Relaxed structures: Pd2AuZn6

One point defect at a time was put into Pd2AuZn6: Pd-on-Zn antisite (12-fold site); Pd vacancy. The perfect cell has 27 atoms. Its lattice was held, and the atoms relaxed.

A neutral Pd-on-Zn antisite (12-fold site) in Pd2AuZn6 (P-62m), 27-atom cell, relaxed in r2SCAN (VASP):
{"group": "Amm2", "cell": {"a": 8.377, "b": 12.821, "c": 7.402}, "sites": [["Au", "2b", 0.5, 0, 0.0085], ["Au", "4c", 0.1689, 0, 0.9772], ["Pd", "2a", 0, 0, 0.3034], ["Pd", "4d", 0, 0.1725, 0.5213], ["Pd", "8f", 0.3335, 0.1668, 0.4988], ["Zn", "2b", 0.5, 0, 0.6201], ["Zn", "4c", 0.1651, 0, 0.6134], ["Zn", "4c", 0.3212, 0, 0.303], ["Zn", "4d", 0, 0.1566, 0.859], ["Zn", "4e", 0.5, 0.1858, 0.1861], ["Zn", "8f", 0.1632, 0.181, 0.1956], ["Zn", "8f", 0.3361, 0.1553, 0.8426]]}

A neutral Pd-on-Zn antisite (12-fold site) in Pd2AuZn6 (P-62m), 27-atom cell, relaxed in PBEsol (VASP):
{"group": "Amm2", "cell": {"a": 8.288, "b": 12.771, "c": 7.373}, "sites": [["Au", "2b", 0.5, 0, 0.0071], ["Au", "4c", 0.1684, 0, 0.9792], ["Pd", "2a", 0, 0, 0.3039], ["Pd", "4d", 0, 0.1723, 0.5191], ["Pd", "8f", 0.3334, 0.167, 0.4993], ["Zn", "2b", 0.5, 0, 0.6214], ["Zn", "4c", 0.1651, 0, 0.6143], ["Zn", "4c", 0.3231, 0, 0.3035], ["Zn", "4d", 0, 0.1566, 0.8568], ["Zn", "4e", 0.5, 0.1861, 0.1865], ["Zn", "8f", 0.1631, 0.1806, 0.1947], ["Zn", "8f", 0.3353, 0.1552, 0.8432]]}

A neutral Pd vacancy in Pd2AuZn6 (P-62m), 27-atom cell, relaxed in r2SCAN (VASP):
{"group": "P-6", "cell": {"a": 7.402, "c": 8.377}, "sites": [["Au", "1b", 0, 0, 0.5], ["Au", "2g", 0, 0, 0.1627], ["Pd", "1e", "2/3", "1/3", 0], ["Pd", "2h", "1/3", "2/3", 0.3241], ["Pd", "2i", "2/3", "1/3", 0.3342], ["Zn", "3j", 0.0304, 0.3377, 0], ["Zn", "3k", 0.0038, 0.6256, 0.5], ["Zn", "6l", 0.0022, 0.3081, 0.3301], ["Zn", "6l", 0.374, 0.3729, 0.1648]]}

A neutral Pd vacancy in Pd2AuZn6 (P-62m), 27-atom cell, relaxed in PBEsol (VASP):
{"group": "P-6", "cell": {"a": 7.373, "c": 8.288}, "sites": [["Au", "1b", 0, 0, 0.5], ["Au", "2g", 0, 0, 0.1629], ["Pd", "1e", "2/3", "1/3", 0], ["Pd", "2h", "1/3", "2/3", 0.3236], ["Pd", "2i", "2/3", "1/3", 0.3344], ["Zn", "3j", 0.0317, 0.3393, 0], ["Zn", "3k", 0.0044, 0.6266, 0.5], ["Zn", "6l", 0.0016, 0.3083, 0.3311], ["Zn", "6l", 0.3739, 0.3716, 0.1656]]}
